Relaxed structures: Pt3Al

The amount of Na in Pt3Al was varied, by putting it in place of one Pt atom (site 3 of 3) in cells of 32 and 16 atoms. In each cell the atoms and the lattice relaxed.

Na substituting for Pt (site 3 of 3) in Pt3Al (P4/mbm), 4.17% Na, relaxed in r2SCAN (doubtful: the cells may differ in a second way, such as a distortion that only some of them made, so their differences needn't come from the stated change):
{"group": "Imm2", "cell": {"a": 7.732, "b": 15.851, "c": 7.742}, "sites": [["Al", "4d", 0, 0.1315, 0.9987], ["Al", "4d", 0, 0.1316, 0.499], ["Al", "4d", 0, 0.3622, 0.4912], ["Al", "4d", 0, 0.3689, 0.998], ["Na", "2b", 0, 0.5, 0.7065], ["Pt", "2a", 0, 0, 0.3083], ["Pt", "2a", 0, 0, 0.6861], ["Pt", "2b", 0, 0.5, 0.3238], ["Pt", "4c", 0.1878, 0.5, 0.0065], ["Pt", "4c", 0.1914, 0, 0.0014], ["Pt", "4d", 0, 0.2521, 0.7596], ["Pt", "4d", 0, 0.2543, 0.2364], ["Pt", "8e", 0.24, 0.2481, 0.499], ["Pt", "8e", 0.2464, 0.1228, 0.7518], ["Pt", "8e", 0.2466, 0.1232, 0.2477]]}

Na substituting for Pt (site 3 of 3) in Pt3Al (P4/mbm), 4.17% Na, relaxed in PBEsol (doubtful: the cells may differ in a second way, such as a distortion that only some of them made, so their differences needn't come from the stated change):
{"group": "Imm2", "cell": {"a": 7.693, "b": 15.798, "c": 7.709}, "sites": [["Al", "4d", 0, 0.1312, 0.499], ["Al", "4d", 0, 0.1313, 0.9992], ["Al", "4d", 0, 0.3636, 0.4924], ["Al", "4d", 0, 0.3691, 0.9987], ["Na", "2b", 0, 0.5, 0.7076], ["Pt", "2a", 0, 0, 0.3053], ["Pt", "2a", 0, 0, 0.6897], ["Pt", "2b", 0, 0.5, 0.3173], ["Pt", "4c", 0.1911, 0.5, 0.0058], ["Pt", "4c", 0.1941, 0, 0.001], ["Pt", "4d", 0, 0.2518, 0.7593], ["Pt", "4d", 0, 0.2541, 0.2377], ["Pt", "8e", 0.2404, 0.2484, 0.4992], ["Pt", "8e", 0.2466, 0.1235, 0.2479], ["Pt", "8e", 0.2468, 0.123, 0.7514]]}

Na substituting for Pt (site 3 of 3) in Pt3Al (P4/mbm), 4.17% Na, relaxed in HSE06 (doubtful: the cells may differ in a second way, such as a distortion that only some of them made, so their differences needn't come from the stated change):
{"group": "Imm2", "cell": {"a": 7.712, "b": 15.805, "c": 7.729}, "sites": [["Al", "4d", 0, 0.1309, 0.9994], ["Al", "4d", 0, 0.1311, 0.4984], ["Al", "4d", 0, 0.3625, 0.4907], ["Al", "4d", 0, 0.3688, 0.9989], ["Na", "2b", 0, 0.5, 0.7067], ["Pt", "2a", 0, 0, 0.3066], ["Pt", "2a", 0, 0, 0.6867], ["Pt", "2b", 0, 0.5, 0.3214], ["Pt", "4c", 0.1884, 0.5, 0.0065], ["Pt", "4c", 0.1931, 0, 0.0014], ["Pt", "4d", 0, 0.2516, 0.7594], ["Pt", "4d", 0, 0.2545, 0.2371], ["Pt", "8e", 0.2403, 0.2481, 0.4991], ["Pt", "8e", 0.2462, 0.1229, 0.7517], ["Pt", "8e", 0.2472, 0.1235, 0.2479]]}

Na substituting for Pt (site 3 of 3) in Pt3Al (P4/mbm), 8.33% Na, relaxed in r2SCAN (doubtful: the cells may differ in a second way, such as a distortion that only some of them made, so their differences needn't come from the stated change):
16
Lattice="5.4686 -0.0291 0 -0.0291 5.4686 0 0 0 7.9665" pbc="T T T"
Pt 1.399 1.34 0
Pt 4.158 1.41 0
Pt 1.311 4.06 0
Pt 4.059 4.119 0
Al 2.792 0.043 1.787
Al 5.451 2.702 1.93
Pt 0.013 0.001 2.015
Pt 2.721 2.733 2.015
Pt 3.744 0.995 3.983
Pt 1.062 1.608 3.983
Pt 4.328 3.782 3.983
Na 1.557 4.306 3.983
Pt 0.013 0.001 5.952
Pt 2.721 2.733 5.952
Al 5.451 2.702 6.037
Al 2.792 0.043 6.179

Na substituting for Pt (site 3 of 3) in Pt3Al (P4/mbm), 8.33% Na, relaxed in PBEsol (doubtful: the cells may differ in a second way, such as a distortion that only some of them made, so their differences needn't come from the stated change):
16
Lattice="5.4477 -0.0259 0 -0.0259 5.4477 0 0 0 7.9278" pbc="T T T"
Pt 1.394 1.332 0
Pt 4.138 1.401 0
Pt 1.305 4.042 0
Pt 4.043 4.105 0
Al 2.775 0.038 1.803
Al 5.427 2.69 1.927
Pt 0.01 0.004 1.999
Pt 2.715 2.721 1.999
Pt 3.775 1.038 3.964
Pt 1.09 1.58 3.964
Pt 4.29 3.801 3.964
Na 1.538 4.274 3.964
Pt 0.01 0.004 5.929
Pt 2.715 2.721 5.929
Al 5.427 2.69 6.001
Al 2.775 0.038 6.125

Na substituting for Pt (site 3 of 3) in Pt3Al (P4/mbm), 8.33% Na, relaxed in HSE06 (doubtful: the cells may differ in a second way, such as a distortion that only some of them made, so their differences needn't come from the stated change):
16
Lattice="5.4596 -0.0363 0 -0.0363 5.4596 0 0 0 7.9395" pbc="T T T"
Pt 1.395 1.334 0
Pt 4.148 1.4 0
Pt 1.301 4.049 0
Pt 4.045 4.107 0
Al 2.793 0.046 1.788
Al 5.429 2.681 1.93
Pt 2.709 2.726 2.006
Pt -0.022 5.457 2.006
Pt 3.76 1.012 3.97
Pt 1.075 1.588 3.97
Pt 4.3 3.787 3.97
Na 1.542 4.29 3.97
Pt 2.709 2.726 5.934
Pt -0.022 5.457 5.934
Al 5.429 2.681 6.01
Al 2.793 0.046 6.151
